Relaxed structures: BaZnO2

A uniaxial stress strained BaZnO2 along [0001]. Positive strain is tensile. The atoms and the rest of the lattice relaxed, so that the only stress is the imposed one.

BaZnO2 (P3121), relaxed in r2SCAN+SOC:
{"group": "P3_121", "cell": {"a": 5.88, "c": 6.729}, "sites": [["Ba", "3a", 0, 0.3458, "2/3"], ["O", "6c", 0.1269, 0.703, 0.959], ["Zn", "3b", 0, 0.416, "1/6"]]}

BaZnO2 (P3121), -1.2% uniaxial strain along [0001], relaxed in r2SCAN:
{"group": "P3_121", "cell": {"a": 5.903, "c": 6.648}, "sites": [["Ba", "3a", 0, 0.3442, "2/3"], ["O", "6c", 0.1268, 0.7044, 0.9582], ["Zn", "3b", 0, 0.4175, "1/6"]]}

BaZnO2 (P3121), -1.2% uniaxial strain along [0001], relaxed in PBEsol:
{"group": "P3_121", "cell": {"a": 5.866, "c": 6.598}, "sites": [["Ba", "3a", 0, 0.344, "2/3"], ["O", "6c", 0.1219, 0.7024, 0.956], ["Zn", "3b", 0, 0.4162, "1/6"]]}

BaZnO2 (P3121), -1.2% uniaxial strain along [0001], relaxed in r2SCAN+SOC:
{"group": "P3_121", "cell": {"a": 5.903, "c": 6.649}, "sites": [["Ba", "3a", 0, 0.3439, "2/3"], ["O", "6c", 0.1267, 0.704, 0.9581], ["Zn", "3b", 0, 0.4171, "1/6"]]}

BaZnO2 (P3121), -2.4% uniaxial strain along [0001], relaxed in r2SCAN:
{"group": "P3_121", "cell": {"a": 5.926, "c": 6.568}, "sites": [["Ba", "3a", 0, 0.342, "2/3"], ["O", "6c", 0.1266, 0.7052, 0.9571], ["Zn", "3b", 0, 0.4185, "1/6"]]}

BaZnO2 (P3121), -2.4% uniaxial strain along [0001], relaxed in PBEsol:
{"group": "P3_121", "cell": {"a": 5.889, "c": 6.517}, "sites": [["Ba", "3a", 0, 0.3421, "2/3"], ["O", "6c", 0.1218, 0.7037, 0.9551], ["Zn", "3b", 0, 0.4176, "1/6"]]}

BaZnO2 (P3121), -2.4% uniaxial strain along [0001], relaxed in r2SCAN+SOC:
{"group": "P3_121", "cell": {"a": 5.926, "c": 6.568}, "sites": [["Ba", "3a", 0, 0.342, "2/3"], ["O", "6c", 0.1265, 0.7051, 0.9571], ["Zn", "3b", 0, 0.4185, "1/6"]]}

BaZnO2 (P3121), -3.6% uniaxial strain along [0001], relaxed in r2SCAN:
{"group": "P3_121", "cell": {"a": 5.95, "c": 6.487}, "sites": [["Ba", "3a", 0, 0.34, "2/3"], ["O", "6c", 0.1264, 0.7062, 0.9559], ["Zn", "3b", 0, 0.4199, "1/6"]]}

BaZnO2 (P3121), -3.6% uniaxial strain along [0001], relaxed in PBEsol:
{"group": "P3_121", "cell": {"a": 5.912, "c": 6.437}, "sites": [["Ba", "3a", 0, 0.3401, "2/3"], ["O", "6c", 0.1218, 0.7049, 0.954], ["Zn", "3b", 0, 0.419, "1/6"]]}

BaZnO2 (P3121), -3.6% uniaxial strain along [0001], relaxed in r2SCAN+SOC:
{"group": "P3_121", "cell": {"a": 5.949, "c": 6.487}, "sites": [["Ba", "3a", 0, 0.3399, "2/3"], ["O", "6c", 0.1263, 0.7061, 0.9559], ["Zn", "3b", 0, 0.4198, "1/6"]]}

BaZnO2 (P3121), -3.6% uniaxial strain along [0001], other dimensions held, relaxed in r2SCAN:
{"group": "P3_121", "cell": {"a": 5.88, "c": 6.487}, "sites": [["Ba", "3a", 0, 0.3408, "2/3"], ["O", "6c", 0.1247, 0.7044, 0.9563], ["Zn", "3b", 0, 0.4173, "1/6"]]}

BaZnO2 (P3121), -3.6% uniaxial strain along [0001], other dimensions held, relaxed in PBEsol:
{"group": "P3_121", "cell": {"a": 5.843, "c": 6.437}, "sites": [["Ba", "3a", 0, 0.3408, "2/3"], ["O", "6c", 0.1201, 0.703, 0.9545], ["Zn", "3b", 0, 0.4163, "1/6"]]}

BaZnO2 (P3121), -3.6% uniaxial strain along [0001], other dimensions held, relaxed in r2SCAN+SOC:
{"group": "P3_121", "cell": {"a": 5.88, "c": 6.487}, "sites": [["Ba", "3a", 0, 0.3406, "2/3"], ["O", "6c", 0.1246, 0.7043, 0.9563], ["Zn", "3b", 0, 0.4171, "1/6"]]}
